Computed properties of Ti3Nb3Si2 (P21/m)

This crystal was derived from Ti3Si (Pmmn) by making a 2 + 2 superlattice of Ti and Nb (100) planes.

How was it computed?
r2SCAN: meta-GGA DFT (VASP), gave the structure
PBEsol: plane-wave DFT (GPAW), relaxed for itself
PET-MAD-S 1.6: machine-learned potential, relaxed for itself

Computing times, on virtual CPUs of a shared Intel Xeon server
Method | k-points | One run
r2SCAN (VASP) | 7×6×4 | not given
PBEsol (GPAW) | 7×6×4 | 6.8 min on 8 CPUs
PET-MAD-S 1.6 | n/a | under 1 s on 1 CPU
One run is the wall time to compute the 16-atom cell from scratch, at fixed geometry with those k-points, plus any analysis of its bands, orbitals and charges, which differs between methods.

A machine-learned potential finds that this structure, once disturbed, distorts and gains at least 28 meV per atom. Optical values are for the mean permittivity over polarisations, from direct transitions, broadened by 0.1 eV or more, and lack excitons, local fields and phonons. They have a k-mesh of their own (10×8×6), which can leave them a few per cent off. Free electrons have Gaussian fillings of 0.2 eV here, and an assumed damping of 0.1 eV. In tests on known metals, the reflectance of orange or red light was typically 5 points off, but up to 30 in coloured ones such as copper and gold.

Where are the atoms?
data_Ti3Nb3Si2
_symmetry_space_group_name_H-M 'P21/m'
_symmetry_Int_Tables_number 11
_cell_length_a 5.28
_cell_length_b 5.382
_cell_length_c 9.076
_cell_angle_alpha 90
_cell_angle_beta 90.1
_cell_angle_gamma 90
loop_
_atom_site_label
_atom_site_fract_x
_atom_site_fract_y
_atom_site_fract_z
Si1 0.8297 0.25 0.3696
Si2 0.1751 0.75 0.1207
Nb1 0.1068 0.25 0.6233
Ti1 0.1149 0.25 0.1245
Nb2 0.3564 0.008 0.3715
Ti2 0.349 0.0011 0.8775

What does the calculation predict?
Property | Method and value
Formation energy (eV/atom) | r2SCAN gives −0.359, PBEsol gives −0.381, PET-MAD-S 1.6 gives −0.348
Volume per atom (Å³) | r2SCAN gives 16.12, PBEsol gives 15.75, PET-MAD-S 1.6 gives 16.21
Reflectance at 589 nm (%) | r2SCAN gives 56.8, PBEsol gives 56.3
Refractive index at 589 nm | r2SCAN gives 3.59, PBEsol gives 3.58

It has no band gap in r2SCAN, and the states at the Fermi level are mainly Ti d and Nb d.

What is known of its stability?
At 0 K, PET-MAD-S 1.6 finds it unstable, with imaginary vibration at the zone centre (down to 75i cm⁻¹).